Crystal record: HfTi3Si2C6 (P3m1)

The starting structure is that of SiC (P6_3mc), with 1/2 of the Si replaced by Ti and 1/6 of the Si replaced by Hf in one ordered arrangement.

How was it computed?
PBEsol: plane-wave DFT (GPAW), gave the structure
HSE06: hybrid DFT (VASP), at the PBEsol geometry
MACE-MPA-0: machine-learned potential, relaxed for itself

Computing times, on virtual CPUs of a shared Intel Xeon server
Method | k-points | One run
PBEsol (GPAW) | 10×10×2 | 3.1 min on 2 CPUs
r2SCAN (VASP) | 10×10×2 | not given
TASK (GPAW) | 10×10×2 | 3.3 min on 2 CPUs
B3PW91 (VASP) | 5×5×1 | not given
HSE06 (VASP) | 5×5×1 | not given
MACE-MPA-0 | n/a | under 1 s on 1 CPU
PBEsol+DMFT (w2dynamics) | 12×12×2 | not given
One run is the wall time to compute the 12-atom cell from scratch, at fixed geometry with those k-points, plus any analysis of its bands, orbitals and charges, which differs between methods. Semilocal runs correct the energies, forces and stresses of B3PW91 (VASP) and HSE06 (VASP) for a coarse k-mesh, and a single run's time leaves them out. DMFT's k-points and times are for primitive cells, which can have fewer atoms, and one run covers its bands and all the iterations of its loop.

The formation energy's elemental references include diamond-cubic C. The HSE06 k-mesh is coarse, which can put its gap about 0.05 eV off.

Where are the atoms?
The crystal is trigonal (P3m1). Its primitive cell in POSCAR format:
HfTi3Si2C6
1.0
1.6378 2.8368 0
1.6378 -2.8368 0
0 0 -16.1253
C Si Ti Hf
6 2 3 1
Direct
0.3333 0.6667 0.888
0.3333 0.6667 0.3609
0.6667 0.3333 0.7224
0 0 0.2084
0 0 0.5307
0.6667 0.3333 0.036
0 0 0.3273
0.3333 0.6667 0.0033
0.6667 0.3333 0.8481
0.6667 0.3333 0.1646
0.3333 0.6667 0.4895
0 0 0.667

What does the calculation predict?
Method | Band gap (eV) | Formation energy (eV/atom) | Volume per atom (Å³) | Bulk modulus (GPa)
PBEsol | 0.69 | −0.079 | 12.49 | n/a
HSE06 | 1.35 | n/a | n/a | n/a
MACE-MPA-0 | n/a | −0.109 | 12.70 | 149

In PBEsol the gap is indirect; the valence edge is mainly C p and Ti d; the conduction edge is mainly Ti d and Hf d. The hybrid B3PW91 in the program VASP disagrees on the band gap, giving 1.78 eV. Dynamical mean-field theory (PBEsol+DMFT in w2dynamics; U = 3.7 eV and J = 0.57 eV on Ti d) describes the paramagnet at 600 K. Such results depend on U and J, and a gap is typically 0.6 eV off. The paramagnet is an insulator, whose states are 24% Ti d just below the gap and 47% just above. It has a gap of about 0.8 eV and no large unscreened d moment.

What is known of its stability?
At 0 K, MACE-MPA-0 finds no imaginary vibration in a supercell of 48 atoms.